Relaxed structures from a DFT study of interstitial Al in GeTe (R3m)

They can include metastable forms and reference structures, such as a clean host or a free molecule. Learned potentials proposed many of the starting structures, and made any amorphous part.

A periodic cell (AlGe25Te25, charge +3), relaxed in r2SCAN+rVV10:
51
Lattice="0 0 -10.8076 10.4285 6.0209 -3.6025 0 -12.0418 -3.6025" pbc="T T T"
Ge 8.345 2.123 -14.456
Ge 8.317 -4.813 -14.445
Ge 10.409 -1.235 -14.414
Te 6.259 -6.022 -12.958
Te 0.044 -9.605 -12.897
Te 2.075 -6.013 -12.942
Te 4.172 -2.413 -12.936
Te 8.375 -2.402 -12.89
Te 6.277 1.184 -12.936
Te 8.423 4.847 -12.831
Ge 4.082 -7.191 -10.923
Ge 6.136 -3.68 -10.918
Ge 2.022 -3.614 -10.873
Ge 8.307 -0.138 -10.87
Ge 6.183 3.549 -10.868
Ge 4.173 -0.047 -10.834
Ge 0.203 0.088 -10.763
Te 8.351 -4.77 -9.399
Te 8.362 2.38 -9.36
Te 2.108 -8.422 -9.33
Te 0.038 -4.816 -9.306
Te 4.174 -4.832 -9.328
Te 6.28 -1.25 -9.338
Te 2.162 -1.217 -9.296
Te 4.176 2.386 -9.322
Ge 8.294 4.766 -7.672
Ge 0.079 -9.684 -7.305
Ge 8.329 -2.51 -7.275
Ge 6.264 1.077 -7.319
Ge 10.331 1.097 -7.32
Ge 2.034 -6.066 -7.216
Ge 6.045 -5.925 -7.237
Ge 0.009 -2.462 -7.244
Ge 4.159 -2.447 -7.209
Ge 2.121 1.198 -7.239
Te 6.249 3.585 -5.868
Te 0.017 -7.259 -5.726
Te 4.178 -7.233 -5.725
Te 2.129 -3.622 -5.693
Te 6.297 -3.619 -5.699
Te 0.033 -0.001 -5.709
Te 4.209 -0.018 -5.725
Te 8.35 -0.022 -5.729
Al 8.36 4.782 -4.698
Ge 4.054 -4.819 -3.67
Ge 2.106 -1.142 -3.713
Ge 4.186 2.393 -3.673
Ge 2.066 -8.441 -3.625
Ge 6.215 -1.264 -3.611
Te 0.073 -2.464 -2.204
Te 2.137 1.208 -2.12

A periodic cell (AlGe25Te25, charge +1), relaxed in r2SCAN+rVV10:
51
Lattice="0 0 -10.8076 10.4285 6.0209 -3.6025 0 -12.0418 -3.6025" pbc="T T T"
Te 10.419 -3.677 -16.585
Ge 8.329 -4.857 -14.47
Ge 8.322 2.232 -14.38
Te 2.094 -6.037 -12.975
Te 4.194 -2.404 -12.978
Te 6.23 -6.042 -12.924
Te 8.376 -2.402 -12.935
Te 6.232 1.182 -12.92
Te 8.17 4.693 -12.52
Ge -0.001 -7.262 -10.861
Ge 4.177 -7.226 -10.94
Ge 2.065 -3.617 -10.906
Ge 6.202 -3.648 -10.922
Ge 8.332 -0.066 -10.881
Ge 6.245 3.578 -10.854
Ge 10.412 3.59 -10.867
Ge 4.155 -0.015 -10.841
Te 8.426 -4.762 -9.496
Te 2.112 -8.431 -9.356
Te 2.047 -1.215 -9.377
Te 6.266 -1.226 -9.374
Te 0.042 -4.827 -9.348
Te 4.209 -4.839 -9.346
Te 8.331 2.363 -9.319
Te 4.1 2.344 -9.223
Ge 8.492 4.879 -7.598
Ge 0.114 -9.612 -7.408
Ge 8.351 -2.463 -7.304
Ge 4.16 -2.425 -7.264
Ge 10.396 1.14 -7.316
Ge 2.201 1.248 -7.348
Ge 6.287 1.169 -7.338
Ge 2.086 -6.043 -7.245
Ge 6.11 -5.982 -7.179
Te 0.036 -7.241 -5.77
Te 4.204 -0.012 -5.752
Te 6.241 3.578 -5.798
Te 4.16 -7.264 -5.716
Te 2.132 -3.623 -5.735
Te 6.288 -3.607 -5.742
Te 0.02 -0.009 -5.735
Te 8.365 0.011 -5.744
Al 8.397 4.829 -4.44
Ge 2.181 -1.15 -3.815
Ge 4.13 -4.832 -3.679
Ge 4.218 2.414 -3.746
Ge 2.085 -8.478 -3.636
Ge 6.259 -1.232 -3.638
Te 0.109 -2.392 -2.294
Te 2.1 1.188 -2.171
Ge 0.198 0.084 -0.247

A periodic cell (AlGe25Te25, charge +1, atomic moments summing to 1 μB), relaxed in r2SCAN+rVV10:
51
Lattice="0 0 -10.8076 10.4285 6.0209 -3.6025 0 -12.0418 -3.6025" pbc="T T T"
Ge 8.33 -4.826 -14.468
Ge 10.419 -1.235 -14.446
Ge 8.326 2.179 -14.438
Te 2.092 -6.027 -12.962
Te 4.192 -2.409 -12.962
Te 0.014 -9.655 -12.931
Te 6.247 -6.04 -12.938
Te 8.382 -2.385 -12.914
Te 6.246 1.195 -12.933
Te 8.329 4.787 -12.61
Ge 4.153 -7.231 -10.95
Ge 6.169 -3.66 -10.926
Ge 2.037 -3.606 -10.903
Ge 8.314 -0.082 -10.883
Ge 6.258 3.591 -10.931
Ge 4.176 -0.047 -10.845
Te 2.108 -8.434 -9.354
Te 4.197 -4.85 -9.352
Te 8.388 -4.772 -9.443
Te 6.274 -1.233 -9.363
Te 0.046 -4.802 -9.325
Te 2.098 -1.216 -9.323
Te 4.134 2.361 -9.284
Te 8.339 2.377 -9.335
Ge 8.402 4.828 -7.63
Ge 0.109 -9.655 -7.368
Ge 2.178 1.231 -7.363
Ge 8.34 -2.493 -7.299
Ge 0.011 -2.442 -7.264
Ge 10.365 1.116 -7.321
Ge 6.27 1.154 -7.35
Ge 2.063 -6.063 -7.244
Ge 6.076 -5.952 -7.232
Ge 4.157 -2.438 -7.246
Te 0.032 -7.243 -5.753
Te 4.199 -0.018 -5.752
Te 6.227 3.568 -5.81
Te 4.177 -7.262 -5.735
Te 2.148 -3.627 -5.713
Te 6.311 -3.614 -5.719
Te 0.03 -0.002 -5.702
Te 8.35 0.002 -5.747
Al 8.404 4.83 -4.505
Ge 2.139 -1.132 -3.77
Ge 4.238 2.423 -3.801
Ge 4.107 -4.839 -3.682
Ge 2.068 -8.44 -3.638
Ge 6.232 -1.235 -3.639
Te 0.076 -2.427 -2.238
Te 2.13 1.205 -2.133
Ge 0.267 0.129 -0.181

A periodic cell (AlGe25Te25, charge -1), relaxed in r2SCAN+rVV10:
51
Lattice="0 0 -10.8076 10.4285 6.0209 -3.6025 0 -12.0418 -3.6025" pbc="T T T"
Te 8.388 -7.197 -16.454
Ge 8.34 -4.793 -14.64
Te 0.038 -9.634 -12.774
Te 2.102 -6.013 -12.81
Te 6.284 -6.001 -12.824
Te 4.172 -2.42 -12.813
Te 8.349 -2.415 -12.795
Te 6.31 1.204 -12.803
Ge 4.213 -7 -11.158
Ge 6.292 3.633 -11.131
Ge 0.028 -7.245 -10.961
Ge 2.071 -3.617 -11.021
Ge 6.267 -3.626 -11.023
Ge 4.171 -0.049 -11.019
Ge 8.38 -0.009 -10.999
Ge 10.38 -3.635 -10.94
Te 4.302 2.483 -9.574
Te 0.039 -4.813 -9.194
Te 4.157 -4.828 -9.21
Te 8.327 -4.824 -9.168
Te 2.11 -1.174 -9.172
Te 6.273 -1.196 -9.208
Te 10.423 -1.2 -9.21
Te 8.374 2.416 -9.222
Te 10.419 6.014 -9.17
Te 1.987 -8.474 -9.017
Ge 6.479 1.122 -7.556
Ge 2.073 -5.983 -7.378
Ge 6.234 -5.999 -7.398
Ge 0.02 -2.422 -7.44
Ge 4.168 -2.377 -7.359
Ge 8.335 -2.421 -7.416
Ge 10.423 1.214 -7.42
Ge 8.342 4.815 -7.384
Ge 1.911 1.1 -7.349
Al 4.163 2.398 -6.833
Te 4.199 -7.179 -5.601
Te 2.084 -3.612 -5.591
Te 6.284 -3.582 -5.594
Te 8.323 -0.006 -5.606
Te 10.412 3.599 -5.569
Te 6.322 3.648 -5.528
Te 4.085 -0.068 -5.41
Ge 2.042 -8.412 -3.809
Ge 4.184 -4.786 -3.795
Ge 6.286 -1.238 -3.773
Ge 8.355 2.379 -3.794
Ge 10.339 5.964 -3.767
Ge 2.041 -1.239 -3.736
Ge 4.072 2.349 -3.534
Te 2.05 1.181 -1.959

A periodic cell (AlGe25Te25, charge -3), relaxed in r2SCAN+rVV10:
51
Lattice="0 0 -10.8076 10.4285 6.0209 -3.6025 0 -12.0418 -3.6025" pbc="T T T"
Te 10.414 -3.624 -16.416
Ge 8.333 -4.719 -14.528
Ge 10.378 -1.315 -14.548
Te 2.087 -6.025 -12.954
Te 4.288 -2.355 -12.904
Te 6.27 -6.003 -12.832
Te 8.437 -2.308 -12.801
Te 6.219 1.171 -12.792
Te 8.404 4.841 -12.19
Ge 8.332 -7.229 -11.139
Ge 4.17 -7.204 -11.015
Ge 1.989 -3.585 -10.957
Ge 6.172 -3.579 -11.011
Ge 4.092 -0.016 -10.963
Ge 8.235 -0.062 -10.935
Ge 6.279 3.617 -10.836
Te 8.506 -4.722 -9.404
Te 2.156 -8.361 -9.301
Te 4.257 -4.779 -9.336
Te 0.027 -4.705 -9.319
Te 6.261 -1.215 -9.345
Te 2.069 -1.22 -9.217
Te 4.134 2.385 -9.239
Te 8.376 2.407 -9.225
Ge 0.03 -9.62 -7.458
Ge 2.12 1.217 -7.475
Ge 8.328 -2.512 -7.35
Ge 10.423 1.112 -7.405
Ge 6.28 1.187 -7.418
Ge 2.107 -6.108 -7.322
Ge 5.949 -5.965 -7.25
Ge 0.088 -2.478 -7.319
Ge 4.053 -2.403 -7.344
Te 6.193 3.57 -5.912
Te 0.112 -7.152 -5.702
Te 6.372 -3.646 -5.71
Te 4.273 0.018 -5.704
Te 8.422 0.041 -5.737
Te 4.125 -7.253 -5.587
Te 2.227 -3.59 -5.595
Te 0.121 0.067 -5.611
Al 8.125 4.688 -3.991
Ge 10.347 5.972 -4.038
Ge 2.118 -1.191 -3.855
Ge 2.032 -8.501 -3.764
Ge 4.08 2.347 -3.844
Ge 4.064 -4.891 -3.726
Ge 6.192 -1.154 -3.718
Ge 8.236 2.102 -3.655
Te 0.164 -2.317 -2.196
Te 2.17 1.248 -2.159

A periodic cell (AlGe25Te25, charge -2, atomic moments summing to 0.5 μB), relaxed in r2SCAN+rVV10:
51
Lattice="0 0 -10.8076 10.4285 6.0209 -3.6025 0 -12.0418 -3.6025" pbc="T T T"
Ge 10.397 -1.333 -14.597
Ge 8.28 -4.745 -14.488
Ge 8.314 2.055 -14.437
Te 0.025 -9.631 -12.854
Te 2.107 -5.998 -12.942
Te 4.275 -2.329 -12.886
Te 6.282 -5.974 -12.843
Te 8.458 -2.3 -12.818
Te 6.302 1.203 -12.81
Te 8.398 4.843 -12.17
Ge 4.118 -7.207 -11.006
Ge 1.999 -3.605 -10.961
Ge 6.145 -3.568 -11.037
Ge 8.257 -0.061 -10.961
Ge 4.062 -0.024 -10.905
Ge 6.267 3.617 -10.818
Te 8.491 -4.712 -9.471
Te 2.187 -8.367 -9.29
Te 0.068 -4.726 -9.276
Te 4.232 -4.732 -9.338
Te 2.11 -1.195 -9.253
Te 6.299 -1.2 -9.339
Te 4.177 2.407 -9.193
Te 8.394 2.401 -9.243
Ge 0.028 -9.637 -7.471
Ge 8.322 4.804 -7.515
Ge 8.305 -2.499 -7.356
Ge 4.049 -2.378 -7.393
Ge 6.251 1.137 -7.409
Ge 10.412 1.082 -7.439
Ge 2.113 1.215 -7.414
Ge 2.088 -6.104 -7.298
Ge 0.031 -2.509 -7.285
Ge 5.939 -5.882 -7.227
Te 6.266 3.611 -5.945
Te 0.124 -7.186 -5.679
Te 6.376 -3.609 -5.67
Te 4.284 0.044 -5.688
Te 8.453 -0.003 -5.74
Te 0.149 0.08 -5.661
Te 4.189 -7.196 -5.604
Te 2.24 -3.574 -5.621
Ge 10.171 5.869 -4.161
Ge 2.1 -1.183 -3.867
Al 7.985 4.603 -3.928
Ge 4.072 -4.87 -3.754
Ge 4.082 2.353 -3.793
Ge 2.006 -8.521 -3.703
Ge 6.19 -1.163 -3.699
Te 0.168 -2.341 -2.267
Te 2.168 1.245 -2.133

A periodic cell (AlGe25Te25, atomic moments summing to 0.5 μB), relaxed in r2SCAN+rVV10:
51
Lattice="0 0 -10.8076 10.4285 6.0209 -3.6025 0 -12.0418 -3.6025" pbc="T T T"
Te 10.421 -3.672 -16.557
Ge 8.333 -4.843 -14.469
Ge 10.426 -1.237 -14.466
Ge 8.308 2.241 -14.398
Te 2.098 -6.034 -12.976
Te 4.202 -2.402 -12.978
Te 6.234 -6.045 -12.915
Te 8.388 -2.381 -12.933
Te 6.221 1.196 -12.907
Te 8.211 4.722 -12.479
Ge 4.171 -7.244 -10.956
Ge 6.205 -3.653 -10.921
Ge 2.059 -3.605 -10.905
Ge 8.318 -0.058 -10.885
Ge 4.163 -0.034 -10.856
Ge 6.25 3.58 -10.871
Te 8.434 -4.758 -9.478
Te 2.112 -8.433 -9.362
Te 4.219 -4.852 -9.354
Te 6.266 -1.226 -9.379
Te 0.046 -4.798 -9.343
Te 2.053 -1.219 -9.34
Te 8.33 2.363 -9.307
Te 4.091 2.34 -9.239
Ge 8.437 4.846 -7.586
Ge 0.105 -9.623 -7.41
Ge 2.174 1.226 -7.377
Ge 6.269 1.18 -7.356
Ge 2.092 -6.061 -7.253
Ge 8.35 -2.474 -7.3
Ge 0 -2.43 -7.267
Ge 4.154 -2.433 -7.263
Ge 10.388 1.143 -7.313
Ge 6.122 -5.999 -7.189
Te 0.044 -7.235 -5.771
Te 4.204 -0.015 -5.759
Te 6.223 3.567 -5.819
Te 4.166 -7.284 -5.71
Te 2.15 -3.628 -5.729
Te 6.315 -3.617 -5.734
Te 0.022 -0.005 -5.702
Te 8.356 0.025 -5.743
Al 8.416 4.837 -4.397
Ge 2.165 -1.149 -3.813
Ge 4.198 2.401 -3.795
Ge 4.131 -4.846 -3.683
Ge 2.074 -8.456 -3.65
Ge 6.249 -1.214 -3.645
Te 0.114 -2.391 -2.275
Te 2.117 1.2 -2.179
Ge 0.211 0.093 -0.257

A periodic cell (AlGe25Te25, charge +2, atomic moments summing to 0.5 μB), relaxed in r2SCAN+rVV10:
51
Lattice="0 0 -10.8076 10.4285 6.0209 -3.6025 0 -12.0418 -3.6025" pbc="T T T"
Ge 8.309 -4.844 -14.454
Ge 10.412 -1.242 -14.427
Ge 8.317 2.171 -14.399
Te 0.004 -9.67 -12.932
Te 2.08 -6.039 -12.935
Te 6.232 -6.045 -12.928
Te 4.165 -2.415 -12.947
Te 8.36 -2.414 -12.905
Te 6.243 1.17 -12.914
Te 8.252 4.742 -12.672
Ge 4.157 -7.216 -10.911
Ge 6.144 -3.654 -10.916
Ge 2.029 -3.624 -10.886
Ge 8.317 -0.104 -10.862
Ge 6.236 3.575 -10.891
Ge 10.41 3.567 -10.855
Ge 4.159 -0.033 -10.815
Te 8.355 -4.778 -9.455
Te 2.102 -8.439 -9.331
Te 0.03 -4.837 -9.311
Te 4.173 -4.838 -9.332
Te 2.082 -1.217 -9.332
Te 6.264 -1.238 -9.331
Te 4.131 2.36 -9.25
Te 8.332 2.365 -9.327
Ge 8.454 4.857 -7.658
Ge 0.103 -9.658 -7.36
Ge 8.323 -2.492 -7.28
Ge 6.282 1.145 -7.308
Ge 10.358 1.087 -7.313
Ge 2.204 1.247 -7.328
Ge 2.044 -6.061 -7.226
Ge 6.056 -5.964 -7.196
Ge 4.15 -2.439 -7.227
Te 0.012 -7.269 -5.739
Te 4.152 -7.256 -5.709
Te 2.109 -3.632 -5.705
Te 6.27 -3.614 -5.708
Te 0.01 -0.015 -5.722
Te 4.192 -0.018 -5.726
Te 8.344 -0.024 -5.728
Te 6.239 3.574 -5.745
Al 8.419 4.838 -4.563
Ge 2.137 -1.141 -3.758
Ge 4.086 -4.829 -3.66
Ge 4.259 2.434 -3.737
Ge 2.07 -8.467 -3.608
Ge 6.225 -1.257 -3.621
Te 0.06 -2.453 -2.25
Te 2.095 1.185 -2.109
Ge 0.258 0.124 -0.152

A periodic cell (AlGe25Te25, charge +3), relaxed in r2SCAN+rVV10:
51
Lattice="0 0 -10.8076 10.4285 6.0209 -3.6025 0 -12.0418 -3.6025" pbc="T T T"
Te 8.337 -7.166 -16.589
Ge 6.103 -8.326 -14.569
Ge 8.235 -4.861 -14.529
Ge 10.375 -1.281 -14.491
Te 6.249 -5.981 -12.952
Te 8.359 -2.413 -12.964
Te 6.253 1.246 -12.955
Te 0.022 -9.563 -12.9
Te 4.175 -9.564 -12.942
Te 2.093 -5.944 -12.939
Te 4.241 -2.363 -12.905
Ge 10.325 3.599 -11.269
Ge 8.318 -0.116 -10.971
Ge 8.086 -7.058 -10.889
Ge 10.406 -3.688 -10.91
Ge 2.089 -3.615 -10.863
Ge 4.179 0.037 -10.853
Ge 4.095 -7.223 -10.831
Ge 6.223 -3.6 -10.836
Te 8.29 2.422 -9.588
Te 0.015 -11.991 -9.387
Te 6.248 -8.377 -9.354
Te 0.014 -4.788 -9.384
Te 2.086 -8.397 -9.337
Te 4.209 -4.77 -9.296
Te 8.376 -4.779 -9.33
Te 6.288 -1.171 -9.342
Te 10.418 -1.162 -9.349
Te 2.125 -1.143 -9.322
Al 10.307 3.528 -8.229
Ge 4.128 -9.592 -7.255
Ge 1.963 -6.041 -7.331
Ge 6.124 -5.968 -7.295
Ge 10.396 -5.957 -7.257
Ge 4.173 -2.305 -7.325
Ge 10.41 0.933 -7.289
Ge 2.137 1.194 -7.311
Ge 6.228 1.223 -7.289
Ge 8.285 -2.42 -7.225
Te 4.14 -7.145 -5.763
Te 2.124 -3.577 -5.803
Te 8.355 0.032 -5.754
Te 2.123 -10.739 -5.702
Te 6.257 -3.568 -5.73
Te 4.22 0.068 -5.744
Ge 4.071 -4.743 -3.707
Ge 8.256 2.394 -3.688
Ge 2.043 -8.411 -3.632
Ge 6.24 -1.208 -3.647
Ge 2.232 -1.081 -3.54
Te 0.125 -2.288 -1.984

A periodic cell (AlGe25Te25, charge +3), relaxed in r2SCAN+rVV10:
51
Lattice="0 0 -10.8076 10.4285 6.0209 -3.6025 0 -12.0418 -3.6025" pbc="T T T"
Te 10.416 -3.63 -16.59
Ge 8.339 -4.815 -14.523
Ge 10.408 -1.241 -14.48
Al 4.164 -7.162 -13.985
Te 4.219 -2.357 -12.973
Te 6.287 1.199 -12.961
Te 2.05 -5.962 -12.898
Te 6.352 -6.001 -12.922
Te 8.374 -2.421 -12.947
Te 8.376 4.805 -12.93
Ge 6.52 3.441 -11.025
Ge 2.059 -10.851 -10.883
Ge 10.336 -3.66 -10.88
Ge 4.124 -0.001 -10.931
Ge 8.256 -0.038 -10.896
Ge 10.41 3.643 -10.915
Ge 2.067 -3.622 -10.842
Ge 6.224 -3.627 -10.845
Ge 4.151 -7.243 -10.741
Te 0.029 -4.825 -9.36
Te 2.125 -1.176 -9.351
Te 6.252 -1.193 -9.353
Te 8.431 2.398 -9.353
Te 2.104 -8.435 -9.323
Te 4.188 -4.807 -9.303
Te 8.346 -4.829 -9.314
Te 10.413 -1.225 -9.334
Te 4.255 2.367 -9.342
Ge 1.991 -6.011 -7.318
Ge 6.288 -6.003 -7.28
Ge 4.141 -2.401 -7.292
Ge 8.345 -2.353 -7.347
Ge 6.259 1.191 -7.254
Ge 10.41 1.18 -7.308
Ge 8.315 4.778 -7.237
Te 4.158 -7.251 -5.873
Te 2.119 -3.607 -5.76
Te 0.026 0.015 -5.763
Te 4.204 0.012 -5.761
Te 8.397 0.008 -5.758
Te 6.272 -3.595 -5.724
Te 6.293 3.601 -5.708
Ge 4.214 -4.467 -3.913
Ge 1.823 -8.561 -3.838
Ge 2.014 -1.245 -3.694
Ge 6.273 -1.23 -3.691
Ge 4.104 2.292 -3.705
Ge 8.332 2.383 -3.683
Te 0.026 -2.427 -2.142
Te 2.071 1.184 -2.133
Ge 0.001 -0.046 -0.097

A periodic cell (AlGe25Te25, charge +1), relaxed in r2SCAN+rVV10:
51
Lattice="0 0 -10.8076 10.4285 6.0209 -3.6025 0 -12.0418 -3.6025" pbc="T T T"
Ge 2.163 -8.461 -14.406
Ge 4.184 -4.857 -14.419
Ge 8.345 -4.916 -14.393
Ge 6.257 -1.223 -14.393
Te 0.046 -9.659 -12.975
Te 6.272 -6.074 -12.887
Te 4.138 -2.429 -12.895
Te 8.385 -2.407 -12.941
Te 6.295 1.248 -12.948
Te 8.407 4.792 -12.884
Te 2.063 -6.05 -12.817
Ge 8.468 0.024 -11.123
Ge 6.396 -3.591 -11.032
Ge 0.114 -7.17 -10.93
Ge 2.187 -3.623 -10.873
Ge 4.08 0.053 -10.934
Ge 4.219 -7.19 -10.821
Ge 0.093 -0.124 -10.817
Ge 6.285 3.566 -10.84
Te 6.352 -1.084 -9.792
Te 0.07 -4.79 -9.363
Te 8.392 -4.819 -9.425
Te 2.118 -8.4 -9.308
Te 6.301 -8.393 -9.304
Te 4.245 -4.764 -9.273
Te 2.177 -1.197 -9.295
Te 4.21 2.41 -9.292
Te 8.365 2.377 -9.323
Al 9.047 -2.777 -7.809
Ge 0.083 -9.657 -7.365
Ge 2.327 -5.941 -7.407
Ge 8.41 4.646 -7.321
Ge 4.171 -9.625 -7.236
Ge 0.017 -2.469 -7.191
Ge 6.918 -1.743 -7.213
Ge 2.136 1.149 -7.203
Ge 6.287 -6.051 -7.146
Ge 6.214 1.237 -7.129
Ge 4.338 -2.397 -7.008
Te 2.096 -10.815 -5.758
Te 0.019 -7.211 -5.79
Te 4.206 -7.214 -5.723
Te 0.039 -0.031 -5.692
Te 2.063 -3.658 -5.628
Te 4.129 0.047 -5.584
Te 8.329 0.065 -5.628
Te 6.145 -3.799 -5.373
Ge 0.094 -4.858 -3.675
Ge 8.359 2.414 -3.676
Ge 2.082 -1.261 -3.637
Te 0.031 -2.461 -2.101

A periodic cell (AlGe25Te25, charge +1), relaxed in r2SCAN+rVV10:
51
Lattice="0 0 -10.8076 10.4285 6.0209 -3.6025 0 -12.0418 -3.6025" pbc="T T T"
Al 6.501 -6.039 -15.216
Ge 8.616 -4.677 -14.66
Ge 4.09 -4.822 -14.365
Te 8.5 4.823 -13.153
Te 0.007 -9.634 -12.998
Te 10.417 -6.002 -13.009
Te 8.321 -2.454 -13.002
Te 4.196 -2.377 -12.964
Te 6.275 1.241 -12.97
Te 4.152 -9.625 -12.94
Te 2.053 -6.049 -12.931
Te 6.036 -6.095 -12.53
Ge 2.105 -10.819 -10.861
Ge 4.137 -7.25 -10.865
Ge 2.048 -3.617 -10.89
Ge 6.224 -3.644 -10.865
Ge 4.184 -0.028 -10.861
Ge 8.347 -0.02 -10.857
Ge 6.238 3.432 -10.854
Ge 0.019 -7.255 -10.847
Te 0.007 -4.819 -9.379
Te 8.345 -4.809 -9.352
Te 2.107 -1.174 -9.401
Te 8.374 2.43 -9.377
Te 4.124 -4.816 -9.321
Te 6.277 -1.17 -9.337
Te 2.009 -8.471 -9.223
Ge 6.408 -5.986 -7.593
Ge 0.116 -9.587 -7.363
Ge 8.429 -2.405 -7.4
Ge 2.082 -6.015 -7.315
Ge 0.01 -2.414 -7.314
Ge 4.118 -2.426 -7.329
Ge 6.257 1.145 -7.298
Ge 8.328 4.802 -7.278
Te 6.313 -3.564 -5.886
Te 2.118 -10.812 -5.775
Te 4.155 -7.227 -5.785
Te 2.101 -3.596 -5.766
Te 4.181 0.006 -5.782
Te 8.373 -0.004 -5.787
Te 0.006 -7.21 -5.747
Te 6.241 3.591 -5.747
Ge 0.121 -11.967 -3.854
Ge 2.163 -8.401 -3.766
Ge 0 -4.842 -3.672
Ge 6.247 -1.268 -3.726
Ge 2.092 -1.21 -3.674
Ge 8.316 2.322 -3.739
Ge 4.206 2.423 -3.739
Te 0.034 -2.392 -2.17

A periodic cell (AlGe25Te25, charge +1, atomic moments summing to 1.1 μB), relaxed in r2SCAN+rVV10:
51
Lattice="0 0 -10.8076 10.4285 6.0209 -3.6025 0 -12.0418 -3.6025" pbc="T T T"
Te 8.41 -7.182 -16.467
Ge 8.321 -4.895 -14.471
Ge 2.209 -8.449 -14.433
Te 6.274 -6.085 -12.954
Te 0.091 -9.588 -12.937
Te 4.143 -2.422 -12.931
Te 8.392 -2.404 -12.924
Te 6.298 1.226 -12.926
Te 2.132 -6.04 -12.805
Ge 6.386 -3.661 -11.103
Ge 4.012 0.049 -10.95
Ge 8.4 -0.027 -11.038
Ge 0.11 -7.17 -10.876
Ge 6.29 3.514 -10.85
Ge 4.227 -7.231 -10.81
Ge 2.136 -3.647 -10.847
Ge 0.038 -0.084 -10.804
Ge 10.407 3.555 -10.808
Te 6.204 -1.226 -9.761
Te 8.398 -4.776 -9.413
Te 2.166 -8.405 -9.262
Te 0.084 -4.771 -9.272
Te 4.242 -4.776 -9.289
Te 2.135 -1.179 -9.295
Te 4.254 2.387 -9.291
Te 8.381 2.372 -9.293
Al 9.091 -2.758 -7.805
Ge 0.059 -9.615 -7.389
Ge 2.332 -5.97 -7.434
Ge 6.307 -6.06 -7.263
Ge 8.362 4.631 -7.297
Ge 7.027 -1.618 -7.204
Ge 2.129 1.129 -7.203
Ge 4.145 -2.483 -7.138
Ge 6.293 1.052 -7.119
Te 2.108 -10.794 -5.761
Te 0.049 -7.174 -5.759
Te 4.255 -7.199 -5.746
Te 2.071 -3.636 -5.653
Te 0.033 0.018 -5.711
Te 6.343 3.643 -5.66
Te 4.17 0.014 -5.628
Te 6.153 -3.676 -5.525
Te 8.479 0.14 -5.442
Ge 4.161 -4.859 -3.661
Ge 2.049 -1.251 -3.66
Ge 4.167 2.398 -3.653
Ge 0.052 -4.868 -3.564
Ge 6.216 -1.251 -3.598
Ge 8.357 2.399 -3.62
Te 0.042 -2.399 -2.078

A periodic cell (AlGe25Te25, atomic moments summing to 0.6 μB), relaxed in r2SCAN+rVV10:
51
Lattice="0 0 -10.8076 10.4285 6.0209 -3.6025 0 -12.0418 -3.6025" pbc="T T T"
Te 10.406 -3.698 -16.56
Ge 10.402 -1.357 -14.504
Al 8.347 1.901 -14.425
Ge 8.285 -4.839 -14.349
Te 2.089 -6.046 -12.963
Te 4.235 -2.423 -12.922
Te 8.391 -2.345 -12.855
Te 6.275 1.194 -12.908
Te 6.247 -6.045 -12.815
Te 8.328 4.744 -12.086
Ge 4.078 -7.323 -10.955
Ge 2.05 -3.657 -10.901
Ge 6.185 -3.701 -10.923
Ge 4.091 -0.11 -10.819
Ge 8.284 -0.093 -10.837
Ge 6.216 3.486 -10.796
Ge 10.412 3.458 -10.783
Te 6.153 -8.462 -9.496
Te 4.188 -4.841 -9.358
Te 8.428 -4.74 -9.396
Te 2.091 -8.44 -9.304
Te 0.048 -4.808 -9.332
Te 2.025 -1.231 -9.337
Te 6.256 -1.232 -9.322
Te 4.067 2.321 -9.202
Te 8.329 2.346 -9.223
Ge 0.05 -9.679 -7.351
Ge 6.163 -6.14 -7.379
Ge 6.163 1.113 -7.373
Ge 8.329 4.768 -7.364
Ge 8.324 -2.586 -7.33
Ge 4.161 -2.531 -7.257
Ge 2.094 1.131 -7.282
Ge 10.417 1.107 -7.295
Ge 2.114 -6.146 -7.215
Te 4.241 -7.288 -5.728
Te 0.056 -7.231 -5.693
Te 6.337 -3.677 -5.73
Te 4.203 -0.035 -5.732
Te 8.359 0.088 -5.678
Te 2.24 -3.672 -5.621
Te 0.054 -0.004 -5.621
Ge 2.164 -1.253 -3.819
Ge 8.386 4.389 -3.836
Ge 2 -8.532 -3.651
Ge 4.135 -4.91 -3.683
Ge 4.176 2.313 -3.748
Ge 6.245 -1.32 -3.65
Te 0.181 -2.399 -2.282
Te 2.146 1.195 -2.171
Ge 0.049 -0.096 -0.382

A periodic cell (AlGe25Te25, charge -1), relaxed in r2SCAN+rVV10:
51
Lattice="0 0 -10.8076 10.4285 6.0209 -3.6025 0 -12.0418 -3.6025" pbc="T T T"
Te 10.255 -3.818 -16.058
Ge 6.144 -8.418 -14.386
Ge 4.128 -4.888 -14.386
Ge 8.383 -4.854 -14.351
Te 6.253 1.253 -12.971
Te 3.985 -9.622 -12.932
Te 1.915 -6.154 -12.857
Te 4.14 -2.441 -12.89
Te 8.303 -2.421 -12.86
Te 8.32 4.756 -12.864
Te 6.143 -6.099 -12.764
Ge 8.34 0.147 -11.162
Ge 0.032 -7.173 -10.957
Ge 6.354 -3.543 -10.974
Ge 4.233 -7.094 -10.92
Ge 2.126 -3.65 -10.931
Ge 4.008 0.081 -10.907
Ge 10.421 3.584 -10.772
Ge 0.007 -0.057 -10.684
Te 6.351 -1.016 -9.643
Te 0.027 -4.779 -9.37
Te 2.059 -8.418 -9.31
Te 6.257 -8.363 -9.29
Te 4.229 -4.762 -9.302
Te 8.365 -4.782 -9.349
Te 2.134 -1.228 -9.288
Te 8.303 2.43 -9.34
Al 9.651 -2.957 -7.693
Ge 0.103 -9.533 -7.487
Ge 4.176 -9.563 -7.365
Ge 2.224 -5.896 -7.434
Ge 7.321 -2.051 -7.268
Ge 2.121 1.182 -7.251
Ge 8.427 4.824 -7.306
Ge 6.203 -6.031 -7.187
Ge 6.147 1.341 -7.221
Ge 4.679 -2.393 -7.085
Te 0.035 -7.089 -5.962
Te 2.114 -10.767 -5.823
Te 4.11 -7.223 -5.735
Te 8.224 0.018 -5.728
Te 2.073 -3.635 -5.619
Te 0.012 -0.054 -5.603
Te 4.22 -0.003 -5.639
Te 6.114 -3.87 -5.261
Ge 1.848 -8.482 -4.002
Ge 0.117 -4.785 -3.768
Ge 2.079 -1.264 -3.672
Ge 8.297 2.43 -3.688
Ge 6.245 -1.187 -3.638
Te 0.028 -2.421 -2.112
